Crystal record: Nd2Ni4AlSi3 (P-4m2)

This crystal was built from Y2Ni4AlSi3 (P-4m2) by replacing Y by Nd.

How was it computed?
The geometry is from PBEsol (VASP, 500 eV cutoff) under symmetry constraints. Values from the machine-learned potential PET-OMat-S, r2SCAN (VASP) and BEEF-vdW (VASP) follow a separate relaxation.

Computing times, on virtual CPUs of a shared Intel Xeon server
Method | k-points | One run
PBEsol (VASP) | 8×8×3 | 2.9 min on 6 CPUs
BEEF-vdW (VASP) | 8×8×3 | 4.8 min on 6 CPUs
r2SCAN (VASP) | 8×8×3 | 5.1 min on 16 CPUs
PET-OMat-S | n/a | under 1 s on 1 CPU
One run is the wall time to compute the 10-atom cell from scratch, at fixed geometry with those k-points, plus any analysis of its bands, orbitals and charges, which differs between methods.

PBEsol: Without U the 4f levels lie too near the Fermi level. r2SCAN: Without U the 4f levels lie too near the Fermi level. BEEF-vdW: Without U the 4f levels lie too near the Fermi level. BEEF-vdW is a GGA with nonlocal correlation for dispersion forces, fitted with surface chemistry in mind. The density of states is a broadened average over interpolated bands, and can be 20% or more from the value at the Fermi level itself. The spins were started parallel, and another order may lie lower.

What does the calculation predict?
Property | PBEsol | PET-OMat-S | r2SCAN | BEEF-vdW
Formation energy (eV/atom) | −0.777 | −0.767 | −0.767 | −0.705
Spin moment per atom (μB) | 0.66 | n/a | 0.66 | 0.68
Volume per atom (Å³) | 15.28 | 15.94 | 15.69 | 16.14
Bulk modulus (GPa) | n/a | 124 | n/a | n/a
Density of states at E_F (states/eV per atom) | 1.57 | n/a | 0.67 | 1.03

It has no band gap in PBEsol, and the states at the Fermi level are mainly Nd f. r2SCAN-L in the program VASP has no result, as it failed a test of convergence.

What is known of its stability?
At 0 K, PET-OMat-S finds no imaginary vibration in a supercell of 40 atoms.

Where are the atoms?
The crystal is tetragonal (P-4m2). Its primitive cell in POSCAR format:
Nd2Ni4AlSi3
1.0
-3.9682 0 0
0 -3.9682 0
0 0 9.7047
Al Si Ni Nd
1 3 4 2
Direct
0.5 0.5 0.5
0 0 0.5
0 0.5 0.8755
0.5 0 0.1245
0 0 0
0.5 0.5 0
0 0.5 0.6353
0.5 0 0.3647
0 0.5 0.2463
0.5 0 0.7537